Relaxed structures from a DFT study of interstitial Mg in BN (F-43m)

They can include metastable forms and reference structures, such as a clean host or a free molecule. Learned potentials proposed many of the starting structures, and made any amorphous part.

A periodic cell (B140MgN140, charge +1, net moment 1 μB), relaxed in r2SCAN:
281
Lattice="0 -10.829 -7.2194 10.829 7.2194 0 7.2194 0 10.829" pbc="T T T"
N 0.903 -9.929 -6.321
N 2.705 -8.125 -6.321
N 9.928 -4.511 -6.322
B 3.608 -9.023 -5.417
B 1.8 -7.228 -5.421
B 5.416 -7.226 -5.421
B 7.226 -5.416 -5.419
B 9.028 -3.61 -5.417
B 10.828 -1.808 -5.417
N 2.704 -9.925 -4.515
N 0.901 -8.124 -4.513
N 4.509 -8.119 -4.515
N 2.706 -6.321 -4.515
N 6.325 -6.326 -4.518
N 4.546 -4.553 -4.543
N 8.128 -4.515 -4.516
N 6.324 -2.713 -4.511
N 9.929 -2.71 -4.514
B 3.699 -3.739 -3.698
B 1.801 -9.027 -3.611
B 3.609 -7.226 -3.611
B 7.226 -7.222 -3.615
B 1.79 -5.434 -3.624
B 5.448 -5.446 -3.605
B 9.03 -5.415 -3.612
B 7.236 -3.619 -3.608
B 10.831 -3.611 -3.611
B 5.443 -1.795 -3.609
B 9.028 -1.81 -3.611
B 10.824 -0.009 -3.613
N 2.703 -8.12 -2.709
N 6.311 -8.115 -2.715
N 4.517 -6.322 -2.707
N 8.132 -6.323 -2.712
N 2.713 -4.531 -2.701
N 6.351 -4.545 -2.703
N 9.931 -4.514 -2.709
N 4.629 -2.772 -2.682
N 8.13 -2.714 -2.707
N 11.731 -2.708 -2.708
N 6.324 -0.906 -2.7
N 9.927 -0.906 -2.707
N 8.122 0.9 -2.707
N 11.728 0.899 -2.707
Mg 2.789 -2.431 -2.627
B 3.602 -9.022 -1.806
B 5.418 -7.224 -1.801
B 3.633 -5.447 -1.779
B 7.244 -5.434 -1.8
B 10.832 -5.416 -1.805
B 5.489 -3.666 -1.764
B 9.034 -3.617 -1.802
B 12.632 -3.61 -1.805
B 7.242 -1.814 -1.795
B 10.829 -1.81 -1.804
B 5.423 0.011 -1.808
B 9.021 -0.007 -1.805
B 12.631 -0.008 -1.802
B 7.22 1.806 -1.806
B 10.803 1.779 -1.809
B 1.717 -3.737 -1.717
B 4.103 -2.13 -1.312
N 4.502 -8.115 -0.903
N 8.113 -8.109 -0.914
N 2.705 -6.323 -0.894
N 6.324 -6.325 -0.899
N 9.931 -6.319 -0.904
N 4.534 -4.554 -0.879
N 8.138 -4.525 -0.896
N 11.732 -4.513 -0.903
N 6.376 -2.729 -0.877
N 9.93 -2.71 -0.9
N 13.533 -2.706 -0.903
N 0.906 -0.903 -0.916
N 8.129 -0.906 -0.898
N 11.73 -0.904 -0.901
N 6.323 0.905 -0.904
N 9.921 0.894 -0.902
N 8.123 2.708 -0.905
N 11.7 2.668 -0.87
N 9.921 4.514 -0.901
N 2.732 -2.771 -0.788
N 4.584 -0.856 -0.832
B 5.396 -9.009 -0.001
B 3.609 -7.226 0.011
B 7.218 -7.218 0.002
B 5.431 -5.44 0.02
B 9.034 -5.422 0.004
B 12.633 -5.415 -0.001
B 7.253 -3.626 0.02
B 10.832 -3.613 0.002
B 14.433 -3.607 -0.001
B 1.802 -1.793 0.025
B 9.032 -1.811 0.006
B 12.632 -1.808 0.003
B 3.606 0.012 0.005
B 7.227 -0.002 0.005
B 10.828 -0.008 0.004
B 5.414 1.805 -0.005
B 9.021 1.805 0
B 12.639 1.773 0.034
B 7.218 3.611 -0.005
B 10.808 3.616 0.02
B 9.019 5.42 -0.001
B 3.649 -3.666 0.074
B 5.467 -1.825 0.052
N 6.3 -8.108 0.904
N 4.512 -6.326 0.916
N 8.124 -6.321 0.905
N 11.732 -6.319 0.901
N 2.712 -4.545 0.936
N 6.329 -4.524 0.916
N 9.933 -4.516 0.906
N 13.535 -4.512 0.902
N 8.138 -2.714 0.917
N 11.732 -2.709 0.905
N 15.334 -2.702 0.901
N 2.711 -0.903 0.904
N 6.347 -0.906 0.932
N 9.929 -0.905 0.905
N 13.534 -0.905 0.907
N 4.51 0.908 0.904
N 8.125 0.904 0.901
N 11.73 0.891 0.912
N 6.317 2.708 0.897
N 9.923 2.708 0.905
N 8.121 4.515 0.898
N 11.73 4.51 0.905
N 4.535 -2.727 0.959
B 7.196 -9.001 1.801
B 5.41 -7.22 1.814
B 9.023 -7.221 1.803
B 7.226 -5.424 1.813
B 10.831 -5.419 1.804
B 5.431 -3.626 1.836
B 9.034 -3.616 1.812
B 12.634 -3.611 1.804
B 16.234 -3.6 1.804
B 3.613 -1.811 1.822
B 7.237 -1.809 1.822
B 10.832 -1.808 1.807
B 14.437 -1.806 1.809
B 1.803 0.002 1.806
B 5.415 0.001 1.806
B 9.028 0.001 1.805
B 12.635 -0.01 1.816
B 7.218 1.807 1.798
B 10.829 1.805 1.809
B 14.443 1.783 1.832
B 9.021 3.616 1.802
B 12.634 3.602 1.818
B 10.827 5.419 1.805
N 6.311 -9.923 2.706
N 8.116 -8.119 2.707
N 6.317 -6.321 2.715
N 9.928 -6.321 2.707
N 4.516 -4.525 2.724
N 8.126 -4.517 2.713
N 11.733 -4.515 2.708
N 15.34 -4.51 2.704
N 6.325 -2.713 2.719
N 9.931 -2.709 2.713
N 13.536 -2.709 2.708
N 4.506 -0.9 2.704
N 8.129 -0.9 2.713
N 11.732 -0.907 2.711
N 15.338 -0.906 2.714
N 6.312 0.909 2.7
N 9.928 0.907 2.703
N 13.537 0.89 2.721
N 8.121 2.713 2.696
N 11.731 2.706 2.709
N 9.928 4.517 2.7
N 13.534 4.508 2.711
N 11.732 6.317 2.705
B 7.219 -10.824 3.605
B 9.02 -9.025 3.603
B 7.218 -7.222 3.612
B 10.828 -7.228 3.6
B 5.415 -5.424 3.619
B 9.024 -5.422 3.606
B 12.636 -5.418 3.602
B 7.22 -3.616 3.611
B 10.833 -3.613 3.606
B 14.443 -3.609 3.605
B 5.402 -1.805 3.6
B 9.027 -1.801 3.607
B 12.639 -1.806 3.608
B 16.242 -1.806 3.612
B 3.603 0.003 3.607
B 7.21 0.009 3.594
B 10.832 0.006 3.604
B 14.439 -0.008 3.62
B 5.409 1.808 3.604
B 9.022 1.821 3.592
B 12.635 1.801 3.614
B 10.83 3.617 3.604
B 14.437 3.603 3.615
B 12.632 5.415 3.611
N 8.121 -6.319 4.514
N 11.732 -6.326 4.502
N 6.316 -4.516 4.517
N 9.927 -4.518 4.51
N 13.542 -4.514 4.506
N 4.506 -2.709 4.509
N 8.114 -2.704 4.508
N 11.738 -2.709 4.51
N 15.343 -2.709 4.513
N 6.288 -0.895 4.485
N 9.923 -0.89 4.506
N 13.535 -0.908 4.519
N 17.145 -0.905 4.515
N 4.501 0.91 4.506
N 8.108 0.929 4.483
N 11.731 0.904 4.51
N 15.341 0.896 4.52
N 9.928 2.722 4.493
N 13.535 2.703 4.515
N 11.733 4.514 4.51
N 13.534 6.319 4.51
B 7.214 -5.421 5.411
B 10.827 -5.442 5.388
B 5.404 -3.613 5.41
B 9.011 -3.615 5.395
B 12.659 -3.607 5.394
B 7.166 -1.795 5.363
B 10.841 -1.789 5.393
B 14.445 -1.807 5.414
B 5.394 0.01 5.403
B 12.633 0.001 5.417
B 16.243 -0.005 5.417
B 9.012 0.057 5.36
B 7.208 1.823 5.403
B 10.825 1.829 5.392
B 14.436 1.8 5.417
B 9.029 3.614 5.407
B 12.634 3.611 5.414
B 14.433 5.415 5.412
N 8.013 -0.827 6.209
N 8.121 -4.511 6.317
N 6.305 -2.702 6.305
N 9.922 -2.697 6.27
N 11.722 -0.905 6.324
N 15.342 -0.907 6.32
N 6.285 0.929 6.302
N 13.534 0.898 6.32
N 17.145 0.899 6.318
N 9.915 0.955 6.262
N 11.732 2.711 6.311
N 15.338 2.704 6.317
N 13.536 4.513 6.315
N 15.334 6.322 6.312
B 8.854 -1.58 7.052
B 7.196 -3.614 7.203
B 14.442 -0.001 7.221
B 7.162 0.058 7.206
B 10.79 0.053 7.182
B 9.008 1.83 7.201
B 12.63 1.805 7.216
B 16.237 1.8 7.216
B 10.83 3.609 7.216
B 14.435 3.609 7.216
B 16.231 5.42 7.213
N 9.745 -0.689 7.94
N 8.073 -2.694 8.114
N 6.305 -0.888 8.113
N 11.722 0.902 8.116
N 8.066 0.956 8.109
N 9.922 2.709 8.115
N 13.536 2.706 8.119
N 17.141 2.704 8.12
N 15.34 4.513 8.118
B 7.194 -1.786 9.032
B 8.986 0.054 8.983
B 10.824 1.804 9.016
B 12.633 3.607 9.02
B 16.237 3.611 9.023
B 14.437 5.416 9.021
N 9.92 0.903 9.914
N 11.73 2.703 9.921
N 13.537 4.511 9.923

A periodic cell (B64MgN64, charge +2), relaxed in HSE06:
129
Lattice="-7.2194 0 7.2194 0 7.2194 7.2194 -7.2194 7.2194 0" pbc="T T T"
B -0.006 0.006 0.007
B -1.8 1.8 0.009
B -3.593 3.592 0.037
B -5.433 5.434 0.037
B -1.801 0.006 1.802
B -3.603 1.808 1.808
B -0.007 1.8 1.801
B -5.414 3.611 1.813
B -1.808 3.604 1.808
B -7.219 5.422 1.807
B -3.611 5.414 1.814
B -5.422 7.218 1.807
N -2.708 2.708 2.708
N -4.514 4.513 2.707
N -6.317 6.317 2.707
N -8.123 8.122 2.706
B -3.595 0.036 3.595
B -5.415 1.813 3.612
B -1.806 1.807 3.605
B -7.214 3.61 3.611
B -3.611 3.612 3.612
B -0.035 3.593 3.594
B -8.991 5.432 3.594
B -5.415 5.415 3.613
B -1.813 5.415 3.611
B -7.219 7.219 3.605
B -3.61 7.213 3.612
B -5.432 8.991 3.593
N -4.513 2.709 4.511
N -6.319 4.511 4.511
N -2.707 4.513 4.511
N -8.117 6.323 4.511
N -4.513 6.319 4.511
N -9.921 8.129 4.511
N -6.323 8.117 4.51
N -8.127 9.922 4.511
B -5.432 0.036 5.433
B -7.218 1.806 5.423
B -3.612 1.814 5.415
B -8.99 3.592 5.434
B -5.414 3.612 5.415
B -1.813 3.611 5.415
B -7.212 5.415 5.415
B -3.612 5.415 5.414
B -0.036 5.434 5.434
B -8.998 7.247 5.408
B -5.415 7.213 5.415
B -1.806 7.218 5.423
B -7.247 8.998 5.409
B -3.592 8.99 5.434
B -10.689 5.547 5.559
B -5.55 10.695 5.558
N -6.318 2.708 6.316
N -8.116 4.512 6.323
N -4.512 4.513 6.316
N -6.317 6.317 6.316
N -2.708 6.317 6.316
N -11.732 8.129 6.323
N -8.123 8.122 6.316
N -4.512 8.117 6.323
N -9.929 9.928 6.316
N -8.129 11.733 6.322
N -9.877 6.367 6.367
N -6.368 9.879 6.365
B -5.422 1.807 7.219
B -7.218 3.605 7.22
B -3.611 3.611 7.214
B -8.997 5.408 7.247
B -5.415 5.414 7.213
B -1.806 5.422 7.219
B -10.837 7.247 7.247
B -7.216 7.217 7.216
B -3.604 7.218 7.22
B -9.029 9.029 7.216
B -5.409 8.998 7.246
B -7.248 10.837 7.248
N -8.122 2.707 8.122
N -9.921 4.513 8.126
N -6.324 4.512 8.116
N -11.732 6.324 8.127
N -8.123 6.318 8.12
N -4.513 6.324 8.115
N -13.539 8.123 8.122
N -9.928 8.123 8.121
N -6.317 8.123 8.121
N -2.707 8.122 8.122
N -11.733 9.92 8.115
N -8.123 9.928 8.121
N -4.513 9.92 8.127
N -9.92 11.733 8.114
N -6.324 11.733 8.127
N -8.123 13.539 8.122
B -5.432 3.594 8.991
B -7.249 5.409 8.998
B -3.593 5.432 8.99
B -9.029 7.217 9.028
B -5.409 7.248 8.998
B -10.837 8.997 8.998
B -7.216 9.03 9.029
B -8.998 10.836 8.999
N -11.733 11.734 9.85
N -8.129 4.512 9.92
N -9.928 6.317 9.926
N -6.37 6.369 9.873
N -11.733 8.116 9.92
N -8.122 8.123 9.926
N -4.512 8.13 9.919
N -13.538 9.926 9.925
N -9.877 9.876 9.875
N -6.316 9.928 9.927
N -8.117 11.733 9.92
N -9.928 13.538 9.926
B -5.559 5.559 10.69
B -10.69 10.681 10.697
B -7.248 7.248 10.837
B -8.997 8.997 10.837
N -8.129 6.324 11.732
N -9.919 8.117 11.733
N -6.325 8.128 11.731
N -11.728 9.854 11.73
N -8.117 9.92 11.733
N -13.611 11.735 11.731
Mg -11.733 11.736 11.725
N -9.855 11.73 11.733
N -11.736 13.611 11.73
N -8.123 8.123 13.539
N -9.926 9.926 13.538
N -13.538 13.538 13.537
N -11.732 11.732 13.608

A periodic cell (B64MgN64, charge +1, net moment 1 μB), relaxed in HSE06:
129
Lattice="-7.2194 0 7.2194 0 7.2194 7.2194 -7.2194 7.2194 0" pbc="T T T"
B -1.791 1.78 0.017
B -5.418 5.427 0.024
B -7.217 7.215 0.001
B -3.574 3.562 0.063
B -3.611 1.809 1.803
B -5.417 3.612 1.808
B -1.797 3.597 1.829
B -7.221 5.418 1.805
B -3.607 5.409 1.821
B -9.026 7.215 1.81
B -5.419 7.216 1.805
B -7.221 9.014 1.806
N -2.707 2.701 2.713
N -4.516 4.511 2.708
N -6.318 6.315 2.706
N -8.124 8.116 2.709
B -1.815 1.797 3.61
B -7.218 3.612 3.609
B -3.613 3.607 3.611
B -0.019 3.603 3.6
B -9.003 5.427 3.608
B -5.416 5.412 3.61
B -1.812 5.417 3.61
B -7.221 7.216 3.608
B -3.612 7.216 3.611
B -5.429 9.007 3.596
N -4.519 2.709 4.505
N -6.317 4.511 4.508
N -2.711 4.514 4.509
N -8.12 6.316 4.514
N -4.514 6.318 4.51
N -9.942 8.12 4.504
N -6.32 8.12 4.51
N -8.129 9.924 4.509
B -7.223 1.809 5.415
B -3.619 1.803 5.407
B -5.415 3.608 5.413
B -1.815 3.611 5.412
B -7.205 5.409 5.419
B -3.613 5.415 5.414
B -0.024 5.431 5.424
B -9.029 7.226 5.406
B -5.415 7.216 5.414
B -1.806 7.219 5.421
B -7.245 9.005 5.406
B -3.589 8.999 5.437
B -8.963 3.562 5.452
B -5.501 10.712 5.496
B -10.345 5.086 5.902
N -6.312 2.701 6.317
N -8.071 4.496 6.334
N -4.515 4.514 6.314
N -6.317 6.321 6.313
N -2.71 6.318 6.315
N -11.739 8.12 6.302
N -8.133 8.124 6.306
N -4.513 8.121 6.317
N -9.934 9.928 6.309
N -6.352 9.897 6.338
N -8.13 11.735 6.315
N -9.87 6.363 6.373
B -5.416 1.797 7.211
B -7.197 3.597 7.229
B -3.614 3.611 7.211
B -5.416 5.417 7.214
B -1.809 5.42 7.218
B -10.84 7.225 7.216
B -7.228 7.221 7.208
B -3.606 7.219 7.22
B -9.037 9.028 7.208
B -5.412 9.012 7.233
B -7.241 10.841 7.231
B -8.994 5.392 7.252
N -8.114 2.698 8.13
N -6.316 4.513 8.121
N -11.729 6.316 8.124
N -8.124 6.321 8.119
N -4.519 6.327 8.113
N -13.535 8.116 8.12
N -9.937 8.124 8.111
N -6.331 8.138 8.1
N -2.705 8.113 8.127
N -11.734 9.923 8.114
N -8.132 9.934 8.112
N -4.512 9.912 8.134
N -9.929 11.735 8.113
N -6.322 11.734 8.12
N -8.123 13.534 8.121
N -9.91 4.495 8.172
B -5.426 3.603 9.008
B -7.256 5.418 8.989
B -3.603 5.43 9.003
B -9.038 7.221 9.017
B -5.426 7.266 8.98
B -10.839 9.005 8.999
B -7.229 9.04 9.016
B -9.015 10.841 9.005
N -6.417 6.388 9.826
N -8.122 4.514 9.928
N -9.93 6.321 9.927
N -11.733 8.12 9.924
N -8.144 8.138 9.912
N -4.525 8.164 9.88
N -13.536 9.926 9.927
N -9.905 9.896 9.891
N -6.328 9.939 9.916
N -11.737 11.743 9.881
N -8.124 11.734 9.922
N -9.939 13.534 9.931
B -5.582 5.629 10.668
B -10.748 10.71 10.742
B -7.266 7.267 10.82
B -3.652 7.266 10.795
B -9.012 9.012 10.834
B -5.43 9.043 10.816
N -11.914 13.743 11.551
N -8.131 6.328 11.725
N -9.926 8.121 11.731
N -6.364 8.165 11.719
N -11.728 9.91 11.734
N -8.109 9.912 11.732
N -13.582 11.746 11.726
N -9.818 11.673 11.752
Mg -11.651 12.012 11.812
B -5.45 7.265 12.595
N -8.117 8.114 13.539
N -13.532 13.533 13.525
N -9.907 9.888 13.556
N -11.711 11.672 13.645

A periodic cell (B64MgN64), relaxed in HSE06:
129
Lattice="-7.2194 0 7.2194 0 7.2194 7.2194 -7.2194 7.2194 0" pbc="T T T"
B -3.595 1.814 1.813
B -5.406 3.618 1.81
B -7.188 5.437 1.827
B -8.968 7.268 1.827
B -7.222 9.014 1.809
N -2.694 2.714 2.709
N -4.503 4.524 2.705
N -6.293 6.334 2.721
N -8.095 8.15 2.725
B -7.204 3.618 3.617
B -3.612 3.603 3.596
B -5.405 5.421 3.612
B -7.199 7.235 3.624
B -9.027 9.034 3.647
B -5.391 9.019 3.63
B -7.223 10.839 3.638
B -8.968 5.437 3.658
B -10.801 7.279 3.667
N -4.562 2.714 4.413
N -6.331 4.524 4.498
N -2.696 4.509 4.514
N -8.096 6.338 4.538
N -4.498 6.327 4.512
N -9.905 8.135 4.52
N -6.296 8.136 4.522
N -8.099 9.944 4.525
B -5.449 3.574 5.349
B -9.012 3.611 5.416
B -10.815 5.425 5.421
B -7.223 5.42 5.404
B -3.589 5.416 5.394
B -5.392 7.243 5.407
B -1.797 7.216 5.418
B -9.029 7.258 5.423
B -7.205 9.042 5.431
B -8.988 10.845 5.441
B -3.824 1.932 5.54
N -4.566 4.508 6.193
N -6.357 2.687 6.294
N -8.113 4.518 6.317
N -9.914 6.323 6.321
N -2.696 6.314 6.329
N -6.332 6.353 6.297
N -11.784 8.025 6.318
N -8.1 8.138 6.33
N -4.495 8.132 6.321
N -9.774 9.94 6.324
N -6.297 9.94 6.326
N -8.089 11.759 6.334
B -3.935 3.06 6.671
B -5.507 5.492 7.137
B -5.449 1.741 7.181
B -9.013 1.807 7.219
B -10.817 3.617 7.225
B -7.233 3.589 7.198
B -12.625 5.421 7.226
B -9.018 5.422 7.22
B -14.423 7.227 7.227
B -10.833 7.208 7.212
B -3.579 7.24 7.216
B -7.224 7.25 7.227
B -5.4 9.037 7.228
B -8.99 9.054 7.233
B -7.201 10.847 7.236
B -8.954 12.676 7.265
Mg -4.164 4.39 7.996
N -8.114 2.71 8.124
N -9.915 4.519 8.124
N -6.314 4.508 8.114
N -11.722 6.318 8.131
N -8.11 6.323 8.121
N -4.482 6.351 8.127
N -13.551 8.111 8.131
N -9.916 8.128 8.116
N -6.303 8.129 8.125
N -2.685 8.133 8.13
N -11.785 9.805 8.113
N -8.09 9.947 8.146
N -4.498 9.935 8.126
N -6.299 11.746 8.133
N -8.065 13.59 8.139
N -9.686 11.926 8.313
B -9.018 3.612 9.03
B -10.823 5.42 9.029
B -7.221 5.428 9.036
B -12.625 7.224 9.029
B -9.018 7.227 9.024
B -5.402 7.235 9.036
B -10.809 9.005 9.025
B -7.21 9.04 9.029
B -12.725 10.75 9.1
B -8.955 10.876 9.065
B -10.615 12.794 9.185
N -8.11 4.516 9.929
N -9.917 6.321 9.927
N -6.304 6.316 9.922
N -11.716 8.124 9.934
N -8.116 8.126 9.923
N -4.499 8.123 9.923
N -9.915 9.942 9.921
N -6.316 9.93 9.916
N -13.552 9.911 9.959
N -11.701 11.739 9.956
N -8.065 11.751 9.978
N -9.85 13.638 10.025
B -9.018 5.416 10.835
B -10.815 7.223 10.832
B -7.218 7.222 10.83
B -9.016 9.03 10.825
B -5.42 9.021 10.795
B -10.799 10.827 10.848
B -12.622 12.647 10.843
N -8.116 6.317 11.731
N -9.917 8.126 11.732
N -6.321 8.112 11.719
N -11.713 9.933 11.738
N -8.121 9.927 11.725
N -13.521 11.738 11.736
N -9.904 11.742 11.74
N -11.718 13.536 11.729
B -10.811 9.03 12.639
B -7.235 9.011 12.621
B -12.618 10.839 12.645
B -14.43 12.641 12.648
B -12.64 14.404 12.629
N -8.122 8.117 13.534
N -9.914 9.932 13.539
N -11.717 11.739 13.54
N -13.535 13.528 13.536

A periodic cell (B64MgN64, charge +2), relaxed in DD-RSH-CAM:
129
Lattice="-7.2194 0 7.2194 0 7.2194 7.2194 -7.2194 7.2194 0" pbc="T T T"
B -0.006 0.006 0.007
B -1.8 1.8 0.009
B -3.593 3.592 0.036
B -5.433 5.433 0.036
B -1.801 0.006 1.802
B -3.603 1.808 1.808
B -0.007 1.8 1.801
B -5.414 3.611 1.813
B -1.808 3.604 1.808
B -7.219 5.422 1.807
B -3.611 5.414 1.814
B -5.422 7.218 1.807
N -2.708 2.708 2.708
N -4.514 4.513 2.707
N -6.318 6.318 2.707
N -8.123 8.122 2.706
B -3.595 0.035 3.595
B -5.415 1.813 3.612
B -1.806 1.807 3.605
B -7.214 3.61 3.611
B -3.611 3.612 3.612
B -0.034 3.594 3.594
B -8.992 5.432 3.594
B -5.415 5.415 3.613
B -1.813 5.415 3.611
B -7.219 7.219 3.605
B -3.61 7.213 3.612
B -5.431 8.991 3.593
N -4.513 2.709 4.511
N -6.319 4.511 4.511
N -2.707 4.513 4.511
N -8.117 6.323 4.511
N -4.513 6.32 4.511
N -9.921 8.129 4.511
N -6.323 8.118 4.51
N -8.127 9.922 4.511
B -5.431 0.035 5.432
B -7.218 1.806 5.423
B -3.612 1.813 5.415
B -8.991 3.593 5.434
B -5.415 3.612 5.416
B -1.813 3.611 5.415
B -7.212 5.414 5.415
B -3.611 5.415 5.414
B -0.035 5.433 5.433
B -8.998 7.247 5.409
B -5.415 7.213 5.415
B -1.806 7.218 5.423
B -7.246 8.998 5.409
B -3.592 8.991 5.434
B -10.69 5.547 5.559
B -5.55 10.695 5.558
N -6.318 2.708 6.316
N -8.116 4.511 6.322
N -4.512 4.513 6.316
N -6.317 6.317 6.316
N -2.708 6.317 6.316
N -11.733 8.128 6.323
N -8.123 8.122 6.315
N -4.511 8.117 6.323
N -9.929 9.928 6.316
N -8.128 11.733 6.322
N -9.878 6.366 6.365
N -6.367 9.88 6.364
B -5.422 1.807 7.219
B -7.218 3.605 7.22
B -3.611 3.611 7.214
B -8.997 5.409 7.247
B -5.415 5.414 7.213
B -1.806 5.422 7.219
B -10.837 7.247 7.248
B -7.216 7.217 7.216
B -3.604 7.218 7.22
B -9.029 9.029 7.216
B -5.409 8.998 7.246
B -7.248 10.837 7.248
N -8.122 2.707 8.122
N -9.921 4.512 8.126
N -6.324 4.512 8.116
N -11.733 6.324 8.127
N -8.123 6.317 8.121
N -4.513 6.324 8.115
N -13.539 8.123 8.121
N -9.928 8.123 8.121
N -6.316 8.123 8.121
N -2.707 8.122 8.122
N -11.733 9.92 8.115
N -8.123 9.928 8.121
N -4.512 9.92 8.126
N -9.92 11.733 8.115
N -6.324 11.733 8.127
N -8.123 13.539 8.122
B -5.431 3.594 8.992
B -7.248 5.409 8.998
B -3.594 5.431 8.991
B -9.029 7.217 9.029
B -5.409 7.248 8.998
B -10.837 8.997 8.998
B -7.216 9.03 9.029
B -8.998 10.836 8.999
N -8.129 4.512 9.92
N -9.929 6.317 9.926
N -6.369 6.368 9.875
N -11.733 8.116 9.92
N -8.122 8.123 9.926
N -4.512 8.129 9.919
N -13.538 9.926 9.925
N -9.878 9.877 9.876
N -6.316 9.928 9.927
N -11.733 11.734 9.852
N -8.117 11.734 9.92
N -9.928 13.538 9.926
B -5.559 5.558 10.691
B -10.69 10.681 10.698
B -7.248 7.248 10.836
B -8.997 8.997 10.837
N -8.128 6.324 11.732
N -9.919 8.117 11.733
N -6.325 8.128 11.732
N -11.728 9.856 11.73
N -8.117 9.92 11.733
N -13.609 11.735 11.731
Mg -11.733 11.736 11.725
N -9.857 11.73 11.733
N -11.736 13.609 11.73
N -8.123 8.123 13.539
N -9.926 9.926 13.538
N -13.538 13.538 13.537
N -11.732 11.732 13.606

A periodic cell (B64MgN64, charge +1, net moment 1 μB), relaxed in DD-RSH-CAM:
129
Lattice="-7.2194 0 7.2194 0 7.2194 7.2194 -7.2194 7.2194 0" pbc="T T T"
B -1.791 1.78 0.016
B -5.418 5.427 0.023
B -7.217 7.216 0.001
B -3.575 3.563 0.062
B -3.612 1.809 1.803
B -5.417 3.612 1.808
B -1.798 3.597 1.829
B -7.221 5.418 1.805
B -3.607 5.409 1.821
B -9.026 7.216 1.81
B -5.419 7.216 1.805
B -7.221 9.015 1.805
N -2.707 2.701 2.713
N -4.516 4.512 2.708
N -6.318 6.315 2.706
N -8.124 8.116 2.709
B -1.815 1.797 3.61
B -7.218 3.612 3.609
B -3.613 3.607 3.611
B -0.019 3.603 3.6
B -9.003 5.427 3.608
B -5.416 5.412 3.61
B -1.812 5.417 3.611
B -7.222 7.216 3.607
B -3.612 7.216 3.611
B -5.43 9.006 3.596
N -4.519 2.709 4.505
N -6.317 4.511 4.508
N -2.711 4.514 4.509
N -8.12 6.316 4.514
N -4.514 6.318 4.51
N -9.942 8.119 4.504
N -6.32 8.12 4.509
N -8.129 9.924 4.509
B -7.223 1.809 5.414
B -3.619 1.803 5.407
B -5.415 3.608 5.413
B -1.815 3.611 5.412
B -7.205 5.409 5.419
B -3.613 5.415 5.414
B -0.023 5.431 5.424
B -9.029 7.225 5.406
B -5.415 7.216 5.414
B -1.806 7.219 5.421
B -7.245 9.005 5.406
B -3.589 8.999 5.437
B -8.964 3.563 5.451
B -5.501 10.711 5.495
B -10.346 5.088 5.901
N -6.312 2.701 6.317
N -8.072 4.496 6.333
N -4.515 4.514 6.314
N -6.317 6.321 6.313
N -2.71 6.318 6.315
N -11.739 8.12 6.302
N -8.132 8.124 6.306
N -4.513 8.121 6.317
N -9.934 9.928 6.309
N -6.351 9.897 6.337
N -8.13 11.735 6.315
N -9.869 6.361 6.374
B -5.416 1.797 7.211
B -7.198 3.597 7.229
B -3.614 3.611 7.211
B -5.416 5.417 7.214
B -1.809 5.42 7.218
B -10.839 7.225 7.216
B -7.227 7.221 7.208
B -3.606 7.219 7.22
B -9.037 9.028 7.208
B -5.412 9.012 7.233
B -7.241 10.841 7.231
B -8.992 5.393 7.253
N -8.114 2.698 8.13
N -6.316 4.513 8.121
N -11.729 6.316 8.123
N -8.123 6.32 8.12
N -4.519 6.327 8.113
N -13.535 8.116 8.12
N -9.937 8.123 8.111
N -6.331 8.138 8.1
N -2.705 8.114 8.127
N -11.734 9.923 8.114
N -8.131 9.934 8.112
N -4.512 9.913 8.134
N -9.929 11.735 8.113
N -6.322 11.734 8.12
N -8.123 13.534 8.121
N -9.91 4.496 8.172
B -5.426 3.603 9.008
B -7.255 5.418 8.991
B -3.603 5.43 9.004
B -9.037 7.221 9.018
B -5.426 7.266 8.98
B -10.839 9.005 8.999
B -7.229 9.04 9.017
B -9.015 10.841 9.005
N -6.416 6.387 9.828
N -8.122 4.514 9.927
N -9.93 6.321 9.927
N -11.734 8.12 9.923
N -8.144 8.138 9.913
N -4.525 8.164 9.881
N -13.536 9.926 9.927
N -9.905 9.896 9.892
N -6.328 9.939 9.916
N -11.737 11.743 9.882
N -8.124 11.734 9.922
N -9.939 13.534 9.931
B -5.581 5.63 10.67
B -10.749 10.709 10.742
B -7.266 7.267 10.821
B -3.653 7.265 10.796
B -9.012 9.012 10.834
B -5.43 9.044 10.816
N -11.912 13.74 11.552
N -8.131 6.328 11.725
N -9.926 8.121 11.731
N -6.363 8.165 11.719
N -11.728 9.91 11.734
N -8.11 9.913 11.733
N -13.581 11.746 11.726
N -9.821 11.674 11.752
Mg -11.652 12.008 11.81
B -5.45 7.265 12.594
N -8.117 8.114 13.539
N -13.532 13.534 13.524
N -9.908 9.889 13.556
N -11.711 11.674 13.643
